Relaxed structures: Sc2IrNi3

In Sc2IrNi3, one Sc atom in 8 was replaced by Mn, La or Lu. All runs used one cell of 24 atoms, in which the atoms and the lattice relaxed.

Sc2IrNi3 (R-3m), relaxed in PBEsol:
{"group": "R-3m", "cell": {"a": 4.817, "c": 12.491}, "sites": [["Ir", "3a", 0, 0, 0], ["Ni", "9d", 0, 0.5, 0.5], ["Sc", "6c", 0, 0, 0.377]]}

Mn substituting for Sc in Sc2IrNi3 (R-3m), 1 in 8, spin-polarized, relaxed in PBEsol:
{"group": "R3m", "cell": {"a": 9.591, "c": 12.445}, "sites": [["Ir", "3a", 0, 0, 0.0003], ["Ir", "9b", 0.1673, 0.3346, 0.3331], ["Mn", "3a", 0, 0, 0.6203], ["Ni", "9b", 0.0833, 0.1665, 0.1655], ["Ni", "9b", 0.1659, 0.0829, 0.8333], ["Ni", "18c", 0.0001, 0.2489, 0.5011], ["Sc", "3a", 0, 0, 0.3872], ["Sc", "9b", 0.0101, 0.5051, 0.3735], ["Sc", "9b", 0.1682, 0.3364, 0.9565]]}

La substituting for Sc in Sc2IrNi3 (R-3m), 1 in 8, relaxed in PBEsol:
{"group": "R3m", "cell": {"a": 9.726, "c": 12.552}, "sites": [["Ir", "3a", 0, 0, 0.998], ["Ir", "9b", 0.0126, 0.5063, 0.0014], ["La", "3a", 0, 0, 0.6198], ["Ni", "9b", 0.083, 0.166, 0.1647], ["Ni", "9b", 0.169, 0.0845, 0.8353], ["Ni", "18c", 0.077, 0.4088, 0.1667], ["Sc", "3a", 0, 0, 0.3666], ["Sc", "9b", 0.0022, 0.5011, 0.624], ["Sc", "9b", 0.1694, 0.3389, 0.7132]]}

La substituting for Sc in Sc2IrNi3 (R-3m), 1 in 8, relaxed in HSE06:
{"group": "R3m", "cell": {"a": 9.725, "c": 12.796}, "sites": [["Ir", "3a", 0, 0, 0.998], ["Ir", "9b", 0.0129, 0.5064, 0.0015], ["La", "3a", 0, 0, 0.618], ["Ni", "9b", 0.083, 0.1661, 0.1649], ["Ni", "9b", 0.1689, 0.0845, 0.8352], ["Ni", "18c", 0.0766, 0.4086, 0.1665], ["Sc", "3a", 0, 0, 0.3649], ["Sc", "9b", 0.0028, 0.5014, 0.6232], ["Sc", "9b", 0.1701, 0.3402, 0.7155]]}

Lu substituting for Sc in Sc2IrNi3 (R-3m), 1 in 8, relaxed in PBEsol:
{"group": "R3m", "cell": {"a": 9.665, "c": 12.513}, "sites": [["Ir", "3a", 0, 0, 0.999], ["Ir", "9b", 0.0043, 0.5021, 0.0004], ["Lu", "3a", 0, 0, 0.6229], ["Ni", "9b", 0.0832, 0.1664, 0.1658], ["Ni", "9b", 0.167, 0.0835, 0.8329], ["Ni", "18c", 0.0819, 0.4149, 0.1671], ["Sc", "3a", 0, 0, 0.3739], ["Sc", "9b", 0.0006, 0.5003, 0.6232], ["Sc", "9b", 0.1682, 0.3365, 0.7114]]}

Lu substituting for Sc in Sc2IrNi3 (R-3m), 1 in 8, relaxed in HSE06:
{"group": "R3m", "cell": {"a": 9.66, "c": 12.766}, "sites": [["Ir", "3a", 0, 0, 0.9987], ["Ir", "9b", 0.0054, 0.5027, 0.0005], ["Lu", "3a", 0, 0, 0.6221], ["Ni", "9b", 0.0832, 0.1664, 0.1656], ["Ni", "9b", 0.1671, 0.0835, 0.8327], ["Ni", "18c", 0.0816, 0.4145, 0.1672], ["Sc", "3a", 0, 0, 0.3746], ["Sc", "9b", 0.0007, 0.5003, 0.622], ["Sc", "9b", 0.1686, 0.3373, 0.7129]]}
